Computed properties of InMnF3 (C2/m)

The starting structure is a calculated one from the Alexandria database (agm005767232).

Method
We optimised the atoms and lattice with plane-wave HSE06 in our DFT code, keeping the symmetry. We then ran local-orbital LDA+U (SIESTA; U = 4 eV on Mn 3d) on the result. For comparison we relaxed it with r2SCAN (our DFT code).

Computing times, on virtual CPUs of a shared AMD EPYC server
Method | k-points | One run
HSE06 (our DFT code) | 7×7×4 | 77 s on 8 CPUs
r2SCAN (our DFT code) | 7×7×4 | 2.2 min on 2 CPUs
LDA+U (SIESTA) | 7×7×4 | not given
r2SCAN+rVV10 (our DFT code) | 7×7×4 | 53 s on 2 CPUs
HISS (our DFT code) | 4×4×2 | 83 s on 2 CPUs
PBEsol+DMFT (w2dynamics) | 10×10×4 | not given
One run is the wall time to compute the 10-atom cell from scratch, at fixed geometry with those k-points, plus any analysis of its bands, orbitals and charges, which differs between methods. DMFT's k-points and times are for primitive cells, which can have fewer atoms, and one run covers its bands and all the iterations of its loop.

The formation energy's elemental references include antiferromagnetic fcc Mn. Bulk InMnF3 was computed with parallel spins. At its relaxed geometry under PBEsol, the lower of two antiparallel starts ends about 25 meV per magnetic atom lower, so the moment, gap and stability given are not the ground state's.

Structure
The crystal is monoclinic (C2/m). Its primitive cell in extended XYZ format, in Å:
10
Lattice="5.4249 -2.0789 -0.0746 5.4249 2.0789 -0.0746 -1.1188 0 8.3826" pbc="T T T"
F -0.059 0 5.458
F 9.79 0 2.775
F 1.813 0 1.697
F 7.918 0 6.536
F 3.011 0 4.418
F 6.719 0 3.816
Mn 0.981 0 3.554
Mn 8.75 0 4.68
In 3.992 0 1.243
In 5.739 0 6.99

Properties
Method | Band gap (eV) | Formation energy (eV/atom) | Spin moment per atom (μB) | Volume per atom (Å³)
HSE06 | 3.20 | −2.377 | 1.00 | 18.87
r2SCAN | 2.00 | −2.412 | 1.00 | 17.22
LDA+U | 2.31 | n/a | 1.00 | n/a

In GPAW, PBEsol gives a band gap of 1.09 eV (while in our DFT code it gives 1.22 eV). The machine-learned potential MACE-MPA-0 disagrees on the volume per atom, giving 20.21 Å³. Dynamical mean-field theory (PBEsol+DMFT in w2dynamics; U = 6.8 eV and J = 0.76 eV on Mn d; a static U of 12 eV on F p) describes the paramagnet at 600 K. Such results depend on U and J, and a gap is typically 0.6 eV off. The paramagnet is an insulator, whose states are 0% Mn d just below the gap and 0% just above. It has a gap of about 3.1 eV and unscreened d moments of up to 4.9 μB.

Stability
At 0 K, PBEsol in our DFT code finds it unstable against strain.